LuScV2O8 (I-4)

This crystal was built from ScVO4 (I41/a) by replacing 50% of the Sc by Lu in an ordered pattern.

Method
HSE06: hybrid DFT (VASP), gave the structure
r2SCAN: meta-GGA DFT (VASP), relaxed for itself
LDA+U: plane-wave DFT (VASP; U = 4 eV on V d), at the HSE06 geometry
PET-OMat-S: machine-learned potential, relaxed for itself

Computing times, on virtual CPUs of a shared AMD EPYC server
Method | k-points | One run
HSE06 (VASP) | 3×3×3 | 13 min on 16 CPUs
r2SCAN (VASP) | 6×6×6 | 3.1 min on 6 CPUs
LDA+U (VASP) | 6×6×6 | 5.8 min on 1 CPU
LAK (VASP) | 6×6×6 | 6.2 min on 2 CPUs
mTASK (VASP) | 6×6×6 | 25 min on 2 CPUs
sX-LDA (VASP) | 3×3×3 | 16 min on 16 CPUs
HSE06+BSE (VASP) | 5×5×5 | 24 min on 16 CPUs
PET-OMat-S | n/a | under 1 s on 1 CPU
One run is the wall time to compute the 12-atom cell from scratch, at fixed geometry with those k-points, plus any analysis of its bands, orbitals and charges, which differs between methods. Semilocal runs correct the energies, forces and stresses of HSE06 (VASP) for a coarse k-mesh, and a single run's time leaves them out. The time of a method with +BSE in its name includes its semilocal bands and screening, but not the run whose gap it borrows.

The HSE06 k-mesh is coarse, which can put its gap about 0.05 eV off.

Structure
The crystal is tetragonal, I-4 (No. 82), with a = 4.917 Å, c = 10.869 Å. Its sites are O 8g (0.242, 0.342, 0.0786), 8g (0.353, 0.257, 0.3330); Lu 2c (0, 1/2, 1/4); Sc 2a (0, 0, 0); V 2d (1/2, 0, 1/4), 2b (0, 0, 1/2). Lu has 8 O at 2.29 to 2.34 Å; Sc has 8 O at 2.23 to 2.29 Å; V has 4 O at 1.71 to 1.72 Å.

Stability
At 0 K, PET-OMat-S finds no imaginary vibration in a supercell of 48 atoms. Its HSE06 energy of mixing from ScVO4 and LuVO4 in the I41/a structure is +7 meV/atom.

Properties
Band gap (eV): HSE06 gives 4.15, r2SCAN gives 2.80, LDA+U gives 2.83
Formation energy (eV/atom): HSE06 gives −3.047, r2SCAN gives −3.200
Volume per atom (Å³): HSE06 gives 10.95, r2SCAN gives 10.94, PET-OMat-S gives 11.20
Bulk modulus (GPa): PET-OMat-S gives 151

In HSE06 the valence edge is mainly O p.